Relaxed structures: Cu2SiSe3

In Cu2SiSe3, every Cu atom was replaced by Li, Ag or Au. Each began in the structure of Cu2SiSe3, and the atoms and the lattice relaxed within its symmetry.

Cu2SiSe3 (Imm2), relaxed in r2SCAN+SOC (our DFT code):
{"group": "Imm2", "cell": {"a": 3.889, "b": 11.549, "c": 5.535}, "sites": [["Cu", "4d", 0, 0.3357, 0.0004], ["Se", "2b", 0, 0.5, 0.2719], ["Se", "4d", 0, 0.1655, 0.252], ["Si", "2a", 0, 0, 0.0344]]}

Cu2SiSe3 (Imm2), relaxed in LDA (SIESTA):
{"group": "Imm2", "cell": {"a": 3.908, "b": 11.475, "c": 5.465}, "sites": [["Cu", "4d", 0, 0.3359, 0.9985], ["Se", "2b", 0, 0.5, 0.2694], ["Se", "4d", 0, 0.1677, 0.2559], ["Si", "2a", 0, 0, 0.0328]]}

Li2SiSe3 (Imm2), relaxed in r2SCAN (our DFT code):
{"group": "Imm2", "cell": {"a": 3.816, "b": 11.976, "c": 5.962}, "sites": [["Li", "4d", 0, 0.335, 0.0026], ["Se", "2b", 0, 0.5, 0.2937], ["Se", "4d", 0, 0.1577, 0.2353], ["Si", "2a", 0, 0, 0.0414]]}

Li2SiSe3 (Imm2), relaxed in PBEsol (our DFT code):
{"group": "Imm2", "cell": {"a": 3.791, "b": 11.878, "c": 5.939}, "sites": [["Li", "4d", 0, 0.3359, 0.0026], ["Se", "2b", 0, 0.5, 0.2919], ["Se", "4d", 0, 0.1595, 0.2362], ["Si", "2a", 0, 0, 0.0414]]}

Li2SiSe3 (Imm2), relaxed in LDA (SIESTA):
{"group": "Imm2", "cell": {"a": 3.785, "b": 11.806, "c": 5.817}, "sites": [["Li", "4d", 0, 0.3349, 0.0041], ["Se", "2b", 0, 0.5, 0.2839], ["Se", "4d", 0, 0.1608, 0.2397], ["Si", "2a", 0, 0, 0.0395]]}

Ag2SiSe3 (Imm2), relaxed in PBEsol (our DFT code):
{"group": "Imm2", "cell": {"a": 3.928, "b": 11.967, "c": 6.119}, "sites": [["Ag", "4d", 0, 0.3464, 0.0037], ["Se", "2b", 0, 0.5, 0.3045], ["Se", "4d", 0, 0.1605, 0.2294], ["Si", "2a", 0, 0, 0.0404]]}

Ag2SiSe3 (Imm2), relaxed in HSE06 (our DFT code):
{"group": "Imm2", "cell": {"a": 3.884, "b": 12.201, "c": 6.311}, "sites": [["Ag", "4d", 0, 0.3445, 0.0085], ["Se", "2b", 0, 0.5, 0.3089], ["Se", "4d", 0, 0.156, 0.2223], ["Si", "2a", 0, 0, 0.0405]]}

Ag2SiSe3 (Imm2), relaxed in LDA (SIESTA):
{"group": "Imm2", "cell": {"a": 3.902, "b": 11.496, "c": 6.285}, "sites": [["Ag", "4d", 0, 0.3617, 0.0075], ["Se", "2b", 0, 0.5, 0.681], ["Se", "4d", 0, 0.1687, 0.7708], ["Si", "2a", 0, 0, 0.9515]]}

Au2SiSe3 (Imm2), unstable to distortion according to a learned potential, relaxed in PBEsol (our DFT code):
{"group": "Imm2", "cell": {"a": 4.125, "b": 11.715, "c": 5.882}, "sites": [["Au", "4d", 0, 0.3637, 0.9799], ["Se", "2b", 0, 0.5, 0.322], ["Se", "4d", 0, 0.1682, 0.2414], ["Si", "2a", 0, 0, 0.0464]]}

Au2SiSe3 (Imm2), unstable to distortion according to a learned potential, relaxed in r2SCAN+SOC (our DFT code):
{"group": "Imm2", "cell": {"a": 4.101, "b": 11.936, "c": 5.955}, "sites": [["Au", "4d", 0, 0.3676, 0.9819], ["Se", "2b", 0, 0.5, 0.3221], ["Se", "4d", 0, 0.1649, 0.2378], ["Si", "2a", 0, 0, 0.0495]]}

Au2SiSe3 (Imm2), unstable to distortion according to a learned potential, relaxed in HSE06 (our DFT code):
{"group": "Imm2", "cell": {"a": 4.004, "b": 12.152, "c": 6.033}, "sites": [["Au", "4d", 0, 0.3678, 0.0099], ["Se", "2b", 0, 0.5, 0.681], ["Se", "4d", 0, 0.1628, 0.7713], ["Si", "2a", 0, 0, 0.9456]]}

Au2SiSe3 (Imm2), unstable to distortion according to a learned potential, relaxed in LDA (SIESTA):
{"group": "Imm2", "cell": {"a": 4.124, "b": 11.351, "c": 6.039}, "sites": [["Au", "4d", 0, 0.3704, 0.9762], ["Se", "2b", 0, 0.5, 0.3325], ["Se", "4d", 0, 0.1737, 0.2394], ["Si", "2a", 0, 0, 0.0472]]}
